Relaxed structures: TiWNi2Si2

Films of TiWNi2Si2 were cut with (010) or (100) faces. Each has the bulk's composition, and bare surfaces. Indices refer to the conventional cell of the ordered crystal (P21/m). The in-plane lattice was held at the bulk's, and all atoms relaxed.

The (010) surface of TiWNi2Si2 (P21/m), 9.0 Å film, relaxed in r2SCAN:
30
Lattice="6.9268 -0.0006 0 -0.1247 6.0819 0 0 0 20.2381" pbc="T T F"
Si 0.514 4.37 6.297
Si 2.812 1.373 6.392
Ni 0.497 2.07 6.521
Ti 4.862 3.01 6.497
Ni 2.889 5.187 6.641
W 5.514 5.933 6.785
W 1.16 0.066 8.15
Ti 2.087 3.143 8.153
Si 6.109 1.699 8.32
Ni 3.869 0.929 8.389
Ni 6.389 3.95 8.371
Si 4.174 4.676 8.383
Si 2.495 1.4 10.119
Ni 0.413 2.174 10.119
Ti 4.621 2.853 10.119
Si 0.805 4.463 10.119
Ni 2.9 5.24 10.119
W 5.635 5.962 10.119
Ni 3.869 0.929 11.849
Si 6.109 1.699 11.919
Ni 6.389 3.95 11.867
Si 4.174 4.676 11.855
W 1.16 0.066 12.088
Ti 2.087 3.143 12.085
W 5.514 5.933 13.453
Ni 2.889 5.187 13.597
Ni 0.497 2.07 13.717
Ti 4.862 3.01 13.741
Si 2.812 1.373 13.846
Si 0.514 4.37 13.941

The (010) surface of TiWNi2Si2 (P21/m), 9.0 Å film, relaxed in PBEsol:
30
Lattice="6.9053 0.0007 0 -0.1232 6.0513 0 0 0 20.2381" pbc="T T F"
Si 0.53 4.362 6.303
Si 2.799 1.367 6.397
Ni 0.497 2.06 6.525
Ti 4.848 2.997 6.502
Ni 2.88 5.149 6.636
W 5.492 5.911 6.784
W 1.161 0.075 8.165
Ti 2.083 3.126 8.165
Si 6.082 1.697 8.321
Ni 3.85 0.923 8.389
Ni 6.377 3.939 8.368
Si 4.162 4.641 8.382
Si 2.485 1.395 10.119
Ni 0.402 2.152 10.119
Ti 4.603 2.841 10.119
Si 0.807 4.432 10.119
Ni 2.896 5.206 10.119
W 5.617 5.927 10.119
Ni 3.85 0.923 11.849
Si 6.082 1.697 11.917
Ni 6.377 3.939 11.87
Si 4.162 4.641 11.856
W 1.161 0.075 12.073
Ti 2.083 3.126 12.073
W 5.492 5.911 13.454
Ni 2.88 5.149 13.602
Ni 0.497 2.06 13.713
Ti 4.848 2.997 13.736
Si 2.799 1.367 13.841
Si 0.53 4.362 13.935

The (100) surface of TiWNi2Si2 (P21/m), 12.1 Å film, relaxed in r2SCAN:
24
Lattice="3.6213 0 0 0 6.9268 0 0 0 24.8436" pbc="T T F"
Ti 0.905 2.054 6.77
Ni 0.905 6.346 7.444
Si 2.716 0.66 7.633
Si 0.905 4.206 7.911
Ni 2.716 2.93 8.532
W 2.716 5.592 9.259
W 0.905 1.029 9.512
Ni 0.905 3.736 10.25
Si 2.716 2.444 10.76
Si 0.905 5.918 11.041
Ni 2.716 0.26 11.536
Ti 2.716 4.518 12.28
Ti 0.905 2.036 12.563
Ni 0.905 6.295 13.307
Si 2.716 0.636 13.803
Si 0.905 4.111 14.083
Ni 2.716 2.818 14.594
W 2.716 5.525 15.332
W 0.905 0.962 15.585
Ni 0.905 3.625 16.312
Si 2.716 2.348 16.933
Si 0.905 5.894 17.211
Ni 2.716 0.208 17.4
Ti 2.716 4.5 18.074

The (100) surface of TiWNi2Si2 (P21/m), 12.1 Å film, relaxed in PBEsol:
24
Lattice="3.6191 0 0 0 6.9053 0 0 0 24.8436" pbc="T T F"
Ti 0.905 2.029 6.781
Ni 0.905 6.323 7.475
Si 2.714 0.664 7.664
Si 0.905 4.181 7.926
Ni 2.714 2.918 8.546
W 2.714 5.57 9.273
W 0.905 1.03 9.533
Ni 0.905 3.722 10.26
Si 2.714 2.44 10.777
Si 0.905 5.895 11.051
Ni 2.714 0.259 11.531
Ti 2.714 4.507 12.283
Ti 0.905 2.027 12.561
Ni 0.905 6.275 13.313
Si 2.714 0.639 13.793
Si 0.905 4.094 14.066
Ni 2.714 2.812 14.583
W 2.714 5.504 15.311
W 0.905 0.964 15.571
Ni 0.905 3.616 16.298
Si 2.714 2.353 16.917
Si 0.905 5.87 17.179
Ni 2.714 0.211 17.369
Ti 2.714 4.505 18.063
